Relaxed structures: GaB2NAs2

In GaB2NAs2, a fraction x of the B atoms was replaced by Al. Every composition used one cell of 12 atoms with 4 of these sites, and the atoms and the lattice relaxed.

GaB2NAs2 (P3m1), relaxed in PBEsol (our DFT code):
{"group": "P3m1", "cell": {"a": 3.317, "c": 8.187}, "sites": [["As", "1a", 0, 0, 0.6788], ["As", "1b", "1/3", "2/3", 0.016], ["B", "1b", "1/3", "2/3", 0.7648], ["B", "1c", "2/3", "1/3", 0.1103], ["Ga", "1a", 0, 0, 0.3793], ["N", "1c", "2/3", "1/3", 0.3008]]}

GaB2NAs2 (P3m1), relaxed in HSE12 (our DFT code):
{"group": "P3m1", "cell": {"a": 3.313, "c": 8.176}, "sites": [["As", "1a", 0, 0, 0.0162], ["As", "1c", "2/3", "1/3", 0.6787], ["B", "1a", 0, 0, 0.7648], ["B", "1b", "1/3", "2/3", 0.1106], ["Ga", "1c", "2/3", "1/3", 0.3783], ["N", "1b", "1/3", "2/3", 0.3013]]}

GaB2NAs2 (P3m1), relaxed in WC (SIESTA):
{"group": "P3m1", "cell": {"a": 3.343, "c": 8.234}, "sites": [["As", "1a", 0, 0, 0.0166], ["As", "1c", "2/3", "1/3", 0.6782], ["B", "1a", 0, 0, 0.7645], ["B", "1b", "1/3", "2/3", 0.1105], ["Ga", "1c", "2/3", "1/3", 0.3793], ["N", "1b", "1/3", "2/3", 0.3009]]}

Ga2AlB3N2As4 (Cm), relaxed in r2SCAN (our DFT code):
{"group": "Cm", "cell": {"a": 17.981, "b": 3.422, "c": 6.015, "beta": 109.26}, "sites": [["Al", "2a", 0.117, 0, 0.1176], ["As", "2a", 0.1655, 0, 0.8078], ["As", "2a", 0.1732, 0.5, 0.3681], ["As", "2a", 0.4793, 0.5, 0.9804], ["As", "2a", 0.4915, 0, 0.4898], ["B", "2a", 0.1199, 0.5, 0.6171], ["B", "2a", 0.4396, 0, 0.771], ["B", "2a", 0.4409, 0.5, 0.2757], ["Ga", "2a", 0.3115, 0, 0.9762], ["Ga", "2a", 0.314, 0.5, 0.4826], ["N", "2a", 0.3485, 0.5, 0.1873], ["N", "2a", 0.3491, 0, 0.6764]]}

Ga2AlB3N2As4 (Cm), relaxed in HSE06 (our DFT code):
{"group": "Cm", "cell": {"a": 17.964, "b": 3.416, "c": 5.998, "beta": 109.25}, "sites": [["Al", "2a", 0.1169, 0, 0.1175], ["As", "2a", 0.1653, 0, 0.8067], ["As", "2a", 0.1731, 0.5, 0.3689], ["As", "2a", 0.4792, 0.5, 0.9802], ["As", "2a", 0.4915, 0, 0.4898], ["B", "2a", 0.1194, 0.5, 0.6172], ["B", "2a", 0.4397, 0, 0.7709], ["B", "2a", 0.4409, 0.5, 0.2758], ["Ga", "2a", 0.3119, 0, 0.9762], ["Ga", "2a", 0.3143, 0.5, 0.483], ["N", "2a", 0.3486, 0.5, 0.187], ["N", "2a", 0.3492, 0, 0.6768]]}

GaAlBNAs2 (Cm), unstable to distortion according to a learned potential, relaxed in N12 (VASP):
{"group": "Cm", "cell": {"a": 18.141, "b": 3.456, "c": 6.262, "beta": 108.71}, "sites": [["Al", "2a", 0.1181, 0.5, 0.6234], ["Al", "2a", 0.443, 0, 0.7703], ["As", "2a", 0.0025, 0, 0.0251], ["As", "2a", 0.1669, 0.5, 0.3163], ["As", "2a", 0.1701, 0, 0.8756], ["As", "2a", 0.4811, 0, 0.4456], ["B", "2a", 0.1245, 0, 0.1342], ["B", "2a", 0.4384, 0.5, 0.2555], ["Ga", "2a", 0.3076, 0.5, 0.4833], ["Ga", "2a", 0.3116, 0, 0.9815], ["N", "2a", 0.3351, 0, 0.6768], ["N", "2a", 0.3511, 0.5, 0.1623]]}

GaAlBNAs2 (Cm), unstable to distortion according to a learned potential, relaxed in r2SCAN (our DFT code):
{"group": "Cm", "cell": {"a": 18.259, "b": 3.494, "c": 6.291, "beta": 108.75}, "sites": [["Al", "2a", 0.1185, 0.5, 0.624], ["Al", "2a", 0.4432, 0, 0.7724], ["As", "2a", 0.0022, 0, 0.0237], ["As", "2a", 0.1671, 0.5, 0.3163], ["As", "2a", 0.1702, 0, 0.875], ["As", "2a", 0.4812, 0, 0.4476], ["B", "2a", 0.1246, 0, 0.134], ["B", "2a", 0.4391, 0.5, 0.2571], ["Ga", "2a", 0.3071, 0.5, 0.4794], ["Ga", "2a", 0.3113, 0, 0.9814], ["N", "2a", 0.335, 0, 0.6749], ["N", "2a", 0.3507, 0.5, 0.1642]]}

GaAlBNAs2 (Cm), unstable to distortion according to a learned potential, relaxed in HSE06 (our DFT code):
{"group": "Cm", "cell": {"a": 18.217, "b": 3.494, "c": 6.265, "beta": 108.6}, "sites": [["Al", "2a", 0.1182, 0.5, 0.6241], ["Al", "2a", 0.4437, 0, 0.7735], ["As", "2a", 0.0022, 0, 0.0242], ["As", "2a", 0.1673, 0.5, 0.3161], ["As", "2a", 0.1697, 0, 0.8755], ["As", "2a", 0.4809, 0, 0.4458], ["B", "2a", 0.1245, 0, 0.1355], ["B", "2a", 0.4391, 0.5, 0.2575], ["Ga", "2a", 0.3078, 0.5, 0.4767], ["Ga", "2a", 0.3111, 0, 0.9809], ["N", "2a", 0.3353, 0, 0.674], ["N", "2a", 0.3503, 0.5, 0.1662]]}

GaAlBNAs2 (Cm), unstable to distortion according to a learned potential, relaxed in HSE12 (our DFT code):
{"group": "Cm", "cell": {"a": 18.181, "b": 3.488, "c": 6.248, "beta": 108.59}, "sites": [["Al", "2a", 0.1182, 0.5, 0.624], ["Al", "2a", 0.4437, 0, 0.7739], ["As", "2a", 0.0022, 0, 0.0239], ["As", "2a", 0.1674, 0.5, 0.3162], ["As", "2a", 0.1697, 0, 0.8754], ["As", "2a", 0.4809, 0, 0.446], ["B", "2a", 0.1245, 0, 0.1357], ["B", "2a", 0.4391, 0.5, 0.2577], ["Ga", "2a", 0.3079, 0.5, 0.4761], ["Ga", "2a", 0.3111, 0, 0.9808], ["N", "2a", 0.3353, 0, 0.6736], ["N", "2a", 0.3501, 0.5, 0.1667]]}

GaAlBNAs2 (Cm), unstable to distortion according to a learned potential, relaxed in WC (SIESTA):
{"group": "Cm", "cell": {"a": 18.334, "b": 3.502, "c": 6.322, "beta": 108.51}, "sites": [["Al", "2a", 0.118, 0.5, 0.6244], ["Al", "2a", 0.4431, 0, 0.772], ["As", "2a", 0.0025, 0, 0.0254], ["As", "2a", 0.1673, 0.5, 0.3175], ["As", "2a", 0.1699, 0, 0.8764], ["As", "2a", 0.4808, 0, 0.446], ["B", "2a", 0.1245, 0, 0.1358], ["B", "2a", 0.4394, 0.5, 0.2568], ["Ga", "2a", 0.308, 0.5, 0.4755], ["Ga", "2a", 0.3113, 0, 0.9806], ["N", "2a", 0.3346, 0, 0.674], ["N", "2a", 0.3507, 0.5, 0.1657]]}

Ga2Al3BN2As4 (Cm), unstable to distortion according to a learned potential, relaxed in r2SCAN (our DFT code):
{"group": "Cm", "cell": {"a": 19.014, "b": 3.622, "c": 6.429, "beta": 109.45}, "sites": [["Al", "2a", 0.1189, 0.5, 0.6123], ["Al", "2a", 0.1218, 0, 0.1222], ["Al", "2a", 0.4411, 0, 0.7718], ["As", "2a", 0.1755, 0, 0.8424], ["As", "2a", 0.1781, 0.5, 0.3442], ["As", "2a", 0.4814, 0, 0.4537], ["As", "2a", 0.4878, 0.5, 0.0192], ["B", "2a", 0.4346, 0.5, 0.2632], ["Ga", "2a", 0.3106, 0.5, 0.491], ["Ga", "2a", 0.313, 0, 0.9807], ["N", "2a", 0.3373, 0, 0.6747], ["N", "2a", 0.3498, 0.5, 0.1747]]}

Ga2Al3BN2As4 (Cm), unstable to distortion according to a learned potential, relaxed in HSE06 (our DFT code):
{"group": "Cm", "cell": {"a": 18.998, "b": 3.621, "c": 6.398, "beta": 109.31}, "sites": [["Al", "2a", 0.1189, 0.5, 0.6119], ["Al", "2a", 0.1213, 0, 0.1231], ["Al", "2a", 0.4411, 0, 0.7727], ["As", "2a", 0.1754, 0, 0.8422], ["As", "2a", 0.1785, 0.5, 0.3437], ["As", "2a", 0.4814, 0, 0.453], ["As", "2a", 0.4873, 0.5, 0.0204], ["B", "2a", 0.4346, 0.5, 0.2651], ["Ga", "2a", 0.3114, 0.5, 0.4867], ["Ga", "2a", 0.313, 0, 0.9801], ["N", "2a", 0.3374, 0, 0.6732], ["N", "2a", 0.3497, 0.5, 0.1778]]}

GaAl2NAs2 (Cm), relaxed in PBEsol (our DFT code):
{"group": "Cm", "cell": {"a": 6.495, "b": 3.74, "c": 9.235, "beta": 90.03}, "sites": [["Al", "2a", 0.3332, 0, 0.1249], ["Al", "2a", 0.4995, 0.5, 0.7519], ["As", "2a", 0.0004, 0, 0.0146], ["As", "2a", 0.1665, 0.5, 0.6469], ["Ga", "2a", 0.1672, 0.5, 0.3838], ["N", "2a", 0.3331, 0, 0.3278]]}

GaAl2NAs2 (Cm), relaxed in HSE06 (our DFT code):
{"group": "Cm", "cell": {"a": 6.514, "b": 3.752, "c": 9.2, "beta": 90.02}, "sites": [["Al", "2a", 0.3332, 0, 0.1232], ["Al", "2a", 0.4995, 0.5, 0.7519], ["As", "2a", 0.0003, 0, 0.0155], ["As", "2a", 0.1665, 0.5, 0.6482], ["Ga", "2a", 0.1676, 0.5, 0.3847], ["N", "2a", 0.333, 0, 0.3264]]}

GaAl2NAs2 (Cm), relaxed in HSE12 (our DFT code):
{"group": "Cm", "cell": {"a": 6.495, "b": 3.746, "c": 9.181, "beta": 90.01}, "sites": [["Al", "2a", 0.3333, 0, 0.1231], ["Al", "2a", 0.4997, 0.5, 0.752], ["As", "2a", 0.0001, 0, 0.0156], ["As", "2a", 0.1665, 0.5, 0.6481], ["Ga", "2a", 0.1671, 0.5, 0.3848], ["N", "2a", 0.3332, 0, 0.3264]]}
